In6GaP6Sb (R3m)

The starting structure is that of InP (F-43m), with 1/7 of the In replaced by Ga and 1/7 of the P replaced by Sb in one ordered arrangement.

The geometry is from r2SCAN (VASP, 520 eV cutoff) under symmetry constraints. Values from PBEsol (VASP) and the machine-learned potential PET-OMAD-S follow a separate relaxation.

Computing times, on virtual CPUs of a shared AMD EPYC server
Method | k-points | One run
r2SCAN (VASP) | 7×7×7 | 4.3 min on 12 CPUs
PBEsol (VASP) | 7×7×7 | 1.9 min on 12 CPUs
r2SCAN-L (VASP) | 7×7×7 | 29 min on 8 CPUs
PET-OMAD-S | n/a | under 1 s on 1 CPU
One run is the wall time to compute the 14-atom cell from scratch, at fixed geometry with those k-points, plus any analysis of its bands, orbitals and charges, which differs between methods.

The formation energy's elemental references include orthorhombic P.

Property | Method and value
Formation energy (eV/atom) | r2SCAN gives −0.310, PBEsol gives −0.158, PET-OMAD-S gives −0.164
Volume per atom (Å³) | r2SCAN gives 26.19, PBEsol gives 25.85, PET-OMAD-S gives 25.80
Bulk modulus (GPa) | PET-OMAD-S gives 60

It has no band gap in r2SCAN.

At 0 K, PET-OMAD-S finds no imaginary vibration in a supercell of 56 atoms.

data_In6GaP6Sb
_symmetry_space_group_name_H-M 'R3m'
_symmetry_Int_Tables_number 160
_cell_length_a 4.191
_cell_length_b 4.191
_cell_length_c 72.313
_cell_angle_alpha 90
_cell_angle_beta 90
_cell_angle_gamma 120
loop_
_atom_site_label
_atom_site_fract_x
_atom_site_fract_y
_atom_site_fract_z
P1 0 0 0.9648
P2 0 0 0.2509
P3 0 0 0.8197
P4 0 0 0.106
P5 0 0 0.3922
P6 0 0 0.6785
Ga1 0 0 0.5752
In1 0 0 0.0002
In2 0 0 0.2865
In3 0 0 0.8547
In4 0 0 0.1413
In5 0 0 0.4276
In6 0 0 0.7139
Sb1 0 0 0.5385

Ga has 3 P at 2.51 and 1 Sb at 2.65 Å.